Relaxed structures: Pt10AuAlP2

Biaxial strain was applied to Pt10AuAlP2 in the (001) plane. Positive strain is tensile. Indices refer to the conventional cell of the ordered crystal (Pmmm). On the tetragonal axes of the simpler crystal in which Al and Au aren't told apart, (001) is of the type {100}. The atoms and the rest of the lattice relaxed, so that the only stress is the imposed one.

Pt10AuAlP2 (Pmmm), +0.75% biaxial strain in the (001) plane, relaxed in PBE (VASP):
{"group": "Pmmm", "cell": {"a": 3.94, "b": 7.142, "c": 7.819}, "sites": [["Al", "1d", 0.5, 0, 0.5], ["Au", "1b", 0.5, 0, 0], ["P", "2r", 0, 0.5, 0.2463], ["Pt", "2m", 0, 0.2941, 0], ["Pt", "2n", 0, 0.3002, 0.5], ["Pt", "2q", 0, 0, 0.2722], ["Pt", "4v", 0.5, 0.2946, 0.2527]]}

Pt10AuAlP2 (Pmmm), +1.5% biaxial strain in the (001) plane, relaxed in PBE (VASP):
{"group": "Pmmm", "cell": {"a": 3.969, "b": 7.195, "c": 7.737}, "sites": [["Al", "1d", 0.5, 0, 0.5], ["Au", "1b", 0.5, 0, 0], ["P", "2r", 0, 0.5, 0.2446], ["Pt", "2m", 0, 0.2917, 0], ["Pt", "2n", 0, 0.3021, 0.5], ["Pt", "2q", 0, 0, 0.2743], ["Pt", "4v", 0.5, 0.2952, 0.2526]]}

Pt10AuAlP2 (Pmmm), +2.25% biaxial strain in the (001) plane, relaxed in PBE (VASP):
{"group": "Pmmm", "cell": {"a": 3.999, "b": 7.248, "c": 7.654}, "sites": [["Al", "1d", 0.5, 0, 0.5], ["Au", "1b", 0.5, 0, 0], ["P", "2r", 0, 0.5, 0.2427], ["Pt", "2m", 0, 0.2887, 0], ["Pt", "2n", 0, 0.304, 0.5], ["Pt", "2q", 0, 0, 0.2768], ["Pt", "4v", 0.5, 0.2961, 0.2523]]}

Pt10AuAlP2 (Pmmm), +2.25% biaxial strain in the (001) plane, other dimensions held, relaxed in PBE (VASP):
{"group": "Pmmm", "cell": {"a": 3.999, "b": 7.248, "c": 7.9}, "sites": [["Al", "1d", 0.5, 0, 0.5], ["Au", "1b", 0.5, 0, 0], ["P", "2r", 0, 0.5, 0.2454], ["Pt", "2m", 0, 0.294, 0], ["Pt", "2n", 0, 0.3024, 0.5], ["Pt", "2q", 0, 0, 0.2761], ["Pt", "4v", 0.5, 0.2952, 0.2524]]}
